Relaxed structures: HfTaSe4

The amount of Bi in a sheet of HfTaSe4 was varied, by putting it in place of one Se atom (next to 2 Hf and 1 Ta) in cells of 36, 24 and 12 atoms. In each cell the atoms and the in-plane lattice relaxed.

A sheet of HfTaSe4, relaxed in PBE (VASP):
6
Lattice="6.2868 0 0 0 3.6201 0 0 0 16.2801" pbc="T T F"
Se 2.131 0 6.526
Se 5.194 1.81 6.512
Hf 0 0 8.14
Ta 3.143 1.81 8.14
Se 4.156 0 9.754
Se 1.093 1.81 9.768

Bi substituting for Se (next to 2 Hf and 1 Ta) in a sheet of HfTaSe4, 4.17% Bi, relaxed in PBE (VASP):
36
Lattice="-6.3004 10.8418 0 -6.3004 -10.8418 0 0 0 16.2801" pbc="T T F"
Bi -7.432 1.807 6.032
Se -7.405 -5.452 6.539
Se -4.193 -3.541 6.525
Se -7.417 -1.798 6.525
Se -1.104 -1.776 6.539
Se -4.193 0.05 6.503
Se -1.065 1.807 6.545
Se -4.193 3.564 6.503
Se -7.417 5.412 6.525
Se -4.193 7.155 6.525
Se -10.426 -0.043 6.562
Se -10.426 3.657 6.562
Ta -3.18 -5.234 8.115
Hf -6.353 -3.608 8.143
Ta -9.481 -1.994 8.115
Ta -3.118 1.807 8.146
Hf -6.353 7.222 8.143
Hf -6.217 -7.23 8.158
Ta -3.16 -1.616 8.159
Hf -12.518 0.002 8.158
Hf -6.307 -0.002 8.206
Ta -9.383 1.807 8.171
Hf -6.307 3.616 8.206
Ta -3.16 5.23 8.159
Se -8.468 -0.041 9.729
Se -8.468 3.655 9.729
Se -5.203 -5.376 9.78
Se -8.451 -3.668 9.771
Se -2.151 -3.56 9.771
Se -11.503 -1.852 9.78
Se -5.207 -1.8 9.772
Se -2.091 0.025 9.8
Se -11.493 1.807 9.79
Se -5.18 1.807 9.783
Se -2.091 3.589 9.8
Se -5.207 5.414 9.772

Bi substituting for Se (next to 2 Hf and 1 Ta) in a sheet of HfTaSe4, 6.25% Bi, relaxed in PBE (VASP):
24
Lattice="-6.3069 7.2383 0 -6.3069 -7.2383 0 0 0 16.2801" pbc="T T F"
Bi -7.471 1.81 6.044
Se -7.421 -1.82 6.547
Se -4.238 0.069 6.498
Se -4.238 3.55 6.498
Se -7.421 5.439 6.547
Se -7.394 -5.429 6.551
Se -4.144 -3.556 6.569
Se -10.45 -0.063 6.569
Hf -6.229 -3.627 8.145
Ta -9.461 -2.061 8.137
Ta -3.154 -1.558 8.137
Hf -12.536 0.007 8.145
Hf -6.351 -0.014 8.222
Ta -9.418 1.81 8.166
Ta -3.161 1.81 8.157
Hf -6.351 3.633 8.222
Se -8.486 -0.042 9.737
Se -8.486 3.661 9.737
Se -5.203 -5.429 9.781
Se -8.393 -3.656 9.803
Se -5.193 -1.789 9.781
Se -2.086 0.037 9.803
Se -5.194 1.81 9.785
Se -5.193 5.408 9.781

Bi substituting for Se (next to 2 Hf and 1 Ta) in a sheet of HfTaSe4, 12.5% Bi, relaxed in PBE (VASP):
12
Lattice="0 -7.2553 0 6.2379 3.6276 0 0 0 16.2801" pbc="T T F"
Bi 5.083 1.814 6.041
Se 2.097 -3.588 6.544
Se 2.097 -0.04 6.544
Se 5.166 -1.814 6.554
Hf 0.029 -7.218 8.226
Hf 0.029 -3.665 8.226
Ta 3.086 -1.814 8.153
Ta 3.179 1.814 8.177
Se 1.085 -5.441 9.816
Se 4.121 -3.637 9.788
Se 1.098 -1.814 9.822
Se 4.121 0.01 9.788
